Crystal record: Ti3Se2S3Te (P1)

This crystal was built from Hf3S5Te (P31m; itself made from HfS2 by substitution) by replacing Hf by Ti, then replacing 40% of the S by Se in an ordered pattern.

How was it computed?
Structure relaxed by r2SCAN+D3(BJ) in the program VASP. Also run on that structure: the hybrid HSE06+D3(BJ) (VASP). Relaxed separately: rev-vdW-DF2 (VASP) and BEEF-vdW (VASP).

Computing times, on virtual CPUs of a shared Intel Xeon server
Method | k-points | One run
r2SCAN+D3(BJ) (VASP) | 6×6×6 | 3.9 min on 4 CPUs
rev-vdW-DF2 (VASP) | 6×6×6 | 2.5 min on 4 CPUs
BEEF-vdW (VASP) | 6×6×6 | 3 min on 4 CPUs
HSE06+D3(BJ) (VASP) | 6×6×6 | 30 min on 16 CPUs
One run is the wall time to compute the 9-atom cell from scratch, at fixed geometry with those k-points, plus any analysis of its bands, orbitals and charges, which differs between methods. HSE06+D3(BJ) (VASP) takes its exact exchange from every second k-point along each axis.

The formation energy's elemental references include the S8 molecule. HSE06+D3(BJ) tends to make a metal's bands too wide and its moments too large, so a GGA is often nearer to measurement. BEEF-vdW is a GGA with nonlocal correlation for dispersion forces, fitted with surface chemistry in mind. The density of states is a broadened average over interpolated bands, and can be 20% or more from the value at the Fermi level itself.

Where are the atoms?
The crystal is triclinic (P1). Its primitive cell in extended XYZ format, in Å:
9
Lattice="6.0612 0.0004 -0.0568 -3.0303 5.2513 -0.0191 -0.0564 -0.0545 6.1111" pbc="T T T"
S 4.085 -0.003 1.364
S -2.009 3.548 1.389
S 2.947 1.684 4.733
Se -0.064 3.424 4.57
Se 0.998 1.749 1.547
Te 2.965 5.191 4.278
Ti 2.084 0.001 0.059
Ti 4.978 1.782 0.011
Ti 2.03 3.468 0.022

What does the calculation predict?
Method | Formation energy (eV/atom) | Volume per atom (Å³) | Density of states within 0.4 eV of E_F (states/eV per atom)
r2SCAN+D3(BJ) | −1.357 | 21.61 | 0.29
HSE06+D3(BJ) | n/a | n/a | 0.14
rev-vdW-DF2 | −1.237 | 21.27 | 0.38
BEEF-vdW | −1.155 | 23.45 | 0.39

It has no band gap in r2SCAN+D3(BJ), and the states at the Fermi level are mainly Ti d. It has none in HSE06+D3(BJ) either. The tight-binding model GFN1-xTB has no result, as it relaxes the crystal to another structure.